Relaxed structures: V3SnO8

One point defect at a time was put into V3SnO8: O vacancy (site 3 of 4); V vacancy (site 2 of 3). The perfect cell has 24 atoms. Its lattice was held, and the atoms relaxed.

A neutral O vacancy (site 3 of 4) in V3SnO8 (P2), 24-atom cell, spin-polarized, relaxed in r2SCAN:
23
Lattice="-4.4791 0 -4.9308 4.5934 0 -4.9231 -4.5363 -5.5006 -0.0039" pbc="T T T"
O -1.323 -1.3 -8.991
O -3.396 -5.217 -8.169
V -4.501 -3.756 -7.32
V -2.037 -0.863 -7.264
O -1.249 -2.508 -6.64
O -5.504 -5.208 -6.545
O 1.32 -1.29 -5.865
O -3.4 -3.92 -5.77
O -3.204 -1.29 -5.837
V -6.621 -2.821 -5.116
V -2.208 -2.748 -4.895
Sn 4.54 -0.033 -4.949
Sn 0.169 -0.011 -4.835
O -5.551 -3.895 -4.12
O -0.993 -3.9 -4.087
O -1.19 -1.271 -4.043
O -3.306 -2.52 -3.325
O -3.415 -5.258 -3.118
V -4.521 -3.608 -2.481
V -2.259 -0.931 -2.485
O -5.616 -5.209 -1.755
O -1.168 -2.435 -1.663
O -3.473 -3.865 -0.792

A neutral O vacancy (site 3 of 4) in V3SnO8 (P2), 24-atom cell, spin-polarized, relaxed in PBEsol:
23
Lattice="-4.443 0 -4.9117 4.5653 0 -4.9121 -4.5042 -5.5135 0.0002" pbc="T T T"
O -1.273 -1.301 -8.931
O -3.338 -5.225 -8.116
V -4.468 -3.814 -7.31
V -2.075 -0.904 -7.283
O -5.467 -5.232 -6.571
O -1.213 -2.509 -6.591
O -3.186 -1.3 -5.822
O 1.327 -1.296 -5.812
O -3.367 -3.914 -5.742
V -2.208 -2.736 -4.885
Sn 4.528 -0.005 -4.935
Sn 0.142 -0.002 -4.828
O -5.511 -3.88 -4.084
O -0.983 -3.881 -4.06
O -1.196 -1.275 -4.037
O -3.272 -2.516 -3.303
O -3.369 -5.264 -3.097
V -2.239 -0.973 -2.477
V -4.511 -3.636 -2.446
O -5.578 -5.22 -1.756
O -1.135 -2.47 -1.672
O -3.438 -3.878 -0.821
V -2.12 -2.775 -0.187

A neutral V vacancy (site 2 of 3) in V3SnO8 (P2), 24-atom cell, spin-polarized, relaxed in r2SCAN:
23
Lattice="-4.4791 0 -4.9308 4.5934 0 -4.9231 -4.5363 -5.5006 -0.0039" pbc="T T T"
O -1.093 -1.222 -8.879
O -3.283 -5.29 -8.13
O -3.293 -2.489 -8.031
V -2.092 -0.938 -7.551
V -4.451 -3.479 -7.394
O -5.618 -5.29 -6.658
O -1.142 -2.509 -6.541
O 1.265 -1.222 -5.902
O -3.486 -3.903 -5.788
O -3.156 -1.301 -5.79
Sn -8.933 -5.478 -4.945
Sn -4.562 -5.478 -4.92
V -2.211 -2.673 -4.929
O -0.936 -3.903 -4.07
O -1.266 -1.301 -4.068
O -5.402 -4.009 -3.83
O -3.318 -5.379 -3.284
O -3.28 -2.509 -3.316
V -4.508 -3.47 -2.467
V -2.33 -0.938 -2.307
O -1.129 -2.489 -1.827
O -5.698 -5.379 -1.651
O -3.613 -4.009 -1.105

A neutral V vacancy (site 2 of 3) in V3SnO8 (P2), 24-atom cell, spin-polarized, relaxed in PBEsol:
23
Lattice="-4.443 0 -4.9117 4.5653 0 -4.9121 -4.5042 -5.5135 0.0002" pbc="T T T"
O -1.089 -1.226 -8.864
O -3.261 -5.302 -8.087
O -3.259 -2.496 -7.997
V -2.082 -0.957 -7.526
V -4.412 -3.507 -7.368
O -5.564 -5.302 -6.648
O -1.14 -2.533 -6.503
O 1.272 -1.226 -5.872
O -3.434 -3.901 -5.759
O -3.124 -1.307 -5.776
Sn -8.862 -5.483 -4.924
Sn -4.528 -5.483 -4.9
V -2.191 -2.67 -4.912
O -0.948 -3.901 -4.064
O -1.258 -1.307 -4.048
O -5.383 -3.999 -3.836
O -3.242 -2.533 -3.32
O -3.312 -5.372 -3.237
V -4.474 -3.506 -2.456
V -2.3 -0.957 -2.298
O -1.123 -2.496 -1.826
O -5.635 -5.372 -1.675
O -3.564 -3.999 -1.076
